Crystal record: HoAgSe2 (I41/amd)

The starting structure is Materials Project mp-1079429.

Structure relaxed by PBEsol in our DFT code. Also run on that structure: RPBE+D3+U (VASP; U = 6 eV on Ho f). Relaxed separately: the machine-learned potential MACE-MPA-0.

Computing times, on virtual CPUs of a shared Intel Xeon (Granite Rapids) server
Method | k-points | One run
PBEsol (our DFT code) | 7×7×7 | 1.9 min on 4 CPUs
r2SCAN (our DFT code) | 7×7×7 | 2.7 min on 4 CPUs
MACE-MPA-0 | n/a | under 1 s on 1 CPU
One run is the wall time to compute the 8-atom cell from scratch, at fixed geometry with those k-points, plus any analysis of its bands, orbitals and charges, which differs between methods.

A machine-learned potential finds that this structure, once disturbed, distorts and gains at least 29 meV per atom. The density of states is a broadened average over interpolated bands, and can be 20% or more from the value at the Fermi level itself. The orbitals' densities at the program's own Fermi level add up to more than the PBEsol density of states. Two such values in three are over 10% too low, and some by half. PBEsol: Without U the 4f levels lie too near the Fermi level. RPBE+D3+U: An open 4f shell can settle in one of several states. Bulk HoAgSe2 was computed with parallel spins. At its relaxed geometry under PBEsol, the lower of two antiparallel starts ends within 15 meV per magnetic atom, so the true order is left open.

The crystal is tetragonal (I41/amd). Its primitive cell in fractional coordinates:
a, b, c = 5.6, 5.6, 7.078 Å; α, β, γ = 113.3°, 113.3°, 90°
Se 0.7459 0.2459 0.4918
Se 0.9959 0.9959 0.9918
Se 0.2341 0.7341 0.4683
Se 0.4841 0.4841 0.9683
Ag 0.49 0.99 0.98
Ag 0.74 0.74 0.48
Ho 0.99 0.49 0.98
Ho 0.24 0.24 0.48

Property | Method and value
Formation energy (eV/atom) | PBEsol gives −1.150, MACE-MPA-0 gives −1.187
Spin moment per atom (μB) | PBEsol gives 0.96, RPBE+D3+U gives 0.90
Volume per atom (Å³) | PBEsol gives 23.00, MACE-MPA-0 gives 24.83
Density of states at E_F (states/eV per atom) | PBEsol gives 0.78, RPBE+D3+U gives 1.28

It has no band gap in PBEsol, and the states at the Fermi level are mainly Ho f. r2SCAN in our DFT code disagrees on the density of states at E_F, giving 0.36 states/eV per atom.

At 0 K, MACE-MPA-0 finds it unstable, with imaginary vibration at the zone centre (down to 26i cm⁻¹).